Relaxed structures: Hf3Pt2Se10

In Hf3Pt2Se10, a fraction x of the Hf atoms was replaced by Zr. Every composition used one cell of 15 atoms with 3 of these sites, and the atoms and the lattice relaxed.

Hf3Pt2Se10 (C2/m), relaxed in HSE06+D3 (VASP):
{"group": "C2/m", "cell": {"a": 14.172, "b": 3.714, "c": 13.922, "beta": 90.22}, "sites": [["Hf", "2a", 0, 0, 0], ["Hf", "4i", 0.1139, 0.5, 0.7965], ["Pt", "4i", 0.2027, 0, 0.6013], ["Se", "4i", 0.0201, 0, 0.1898], ["Se", "4i", 0.0827, 0.5, 0.61], ["Se", "4i", 0.133, 0.5, 0.9878], ["Se", "4i", 0.1826, 0, 0.4249], ["Se", "4i", 0.2456, 0, 0.7806]]}

Hf3Pt2Se10 (C2/m), relaxed in rev-vdW-DF2 (VASP):
{"group": "C2/m", "cell": {"a": 13.911, "b": 3.734, "c": 13.872, "beta": 90.86}, "sites": [["Hf", "2a", 0, 0, 0], ["Hf", "4i", 0.117, 0.5, 0.7963], ["Pt", "4i", 0.2025, 0, 0.6035], ["Se", "4i", 0.0211, 0, 0.1913], ["Se", "4i", 0.0778, 0.5, 0.6097], ["Se", "4i", 0.1367, 0.5, 0.99], ["Se", "4i", 0.1783, 0, 0.4234], ["Se", "4i", 0.2475, 0.5, 0.2149]]}

Hf2ZrPt2Se10 (Cm), relaxed in rev-vdW-DF2 (VASP):
{"group": "Cm", "cell": {"a": 13.932, "b": 3.739, "c": 13.834, "beta": 90.73}, "sites": [["Hf", "2a", 0.1165, 0.5, 0.7982], ["Hf", "2a", 0.4967, 0.5, 0.0011], ["Pt", "2a", 0.2053, 0, 0.602], ["Pt", "2a", 0.3001, 0.5, 0.3941], ["Se", "2a", 0.0195, 0, 0.1913], ["Se", "2a", 0.0814, 0.5, 0.6093], ["Se", "2a", 0.1346, 0.5, 0.9909], ["Se", "2a", 0.1811, 0, 0.4216], ["Se", "2a", 0.2427, 0.5, 0.2132], ["Se", "2a", 0.2521, 0, 0.7844], ["Se", "2a", 0.3243, 0.5, 0.5754], ["Se", "2a", 0.3617, 0, 0.0095], ["Se", "2a", 0.4254, 0, 0.3932], ["Se", "2a", 0.4791, 0.5, 0.8078], ["Zr", "2a", 0.3794, 0, 0.2079]]}

Hf2ZrPt2Se10 (Cm), relaxed in r2SCAN+D3(BJ) (VASP):
{"group": "Cm", "cell": {"a": 13.942, "b": 3.732, "c": 13.931, "beta": 90.81}, "sites": [["Hf", "2a", 0.1143, 0.5, 0.7985], ["Hf", "2a", 0.4976, 0.5, 0.0008], ["Pt", "2a", 0.205, 0, 0.6005], ["Pt", "2a", 0.2994, 0.5, 0.3966], ["Se", "2a", 0.0205, 0, 0.1892], ["Se", "2a", 0.0829, 0.5, 0.6105], ["Se", "2a", 0.1337, 0.5, 0.9887], ["Se", "2a", 0.1819, 0, 0.4231], ["Se", "2a", 0.2466, 0.5, 0.2174], ["Se", "2a", 0.2481, 0, 0.7809], ["Se", "2a", 0.3225, 0.5, 0.5746], ["Se", "2a", 0.3638, 0, 0.011], ["Se", "2a", 0.423, 0, 0.3922], ["Se", "2a", 0.4787, 0.5, 0.8097], ["Zr", "2a", 0.382, 0, 0.2065]]}

HfZr2Pt2Se10 (C2/m), relaxed in rev-vdW-DF2 (VASP):
{"group": "C2/m", "cell": {"a": 13.967, "b": 3.744, "c": 13.777, "beta": 90.49}, "sites": [["Hf", "2a", 0, 0, 0], ["Pt", "4i", 0.2026, 0, 0.6046], ["Se", "4i", 0.0185, 0, 0.1924], ["Se", "4i", 0.0782, 0.5, 0.6061], ["Se", "4i", 0.1361, 0.5, 0.9913], ["Se", "4i", 0.1787, 0, 0.4227], ["Se", "4i", 0.2423, 0.5, 0.2136], ["Zr", "4i", 0.1209, 0.5, 0.7936]]}

HfZr2Pt2Se10 (C2/m), relaxed in r2SCAN+D3(BJ) (VASP):
{"group": "C2/m", "cell": {"a": 13.966, "b": 3.74, "c": 13.902, "beta": 90.64}, "sites": [["Hf", "2a", 0, 0, 0], ["Pt", "4i", 0.203, 0, 0.6022], ["Se", "4i", 0.0194, 0, 0.1901], ["Se", "4i", 0.0802, 0.5, 0.6078], ["Se", "4i", 0.1346, 0.5, 0.9897], ["Se", "4i", 0.1798, 0, 0.4242], ["Se", "4i", 0.2461, 0.5, 0.218], ["Zr", "4i", 0.1184, 0.5, 0.7952]]}

Zr3Pt2Se10 (C2/m), relaxed in rev-vdW-DF2 (VASP):
{"group": "C2/m", "cell": {"a": 13.96, "b": 3.751, "c": 13.804, "beta": 90.73}, "sites": [["Pt", "4i", 0.2028, 0, 0.6041], ["Se", "4i", 0.019, 0, 0.1938], ["Se", "4i", 0.0787, 0.5, 0.606], ["Se", "4i", 0.1377, 0.5, 0.9908], ["Se", "4i", 0.1786, 0, 0.4227], ["Se", "4i", 0.243, 0.5, 0.214], ["Zr", "2a", 0, 0, 0], ["Zr", "4i", 0.1202, 0.5, 0.7939]]}
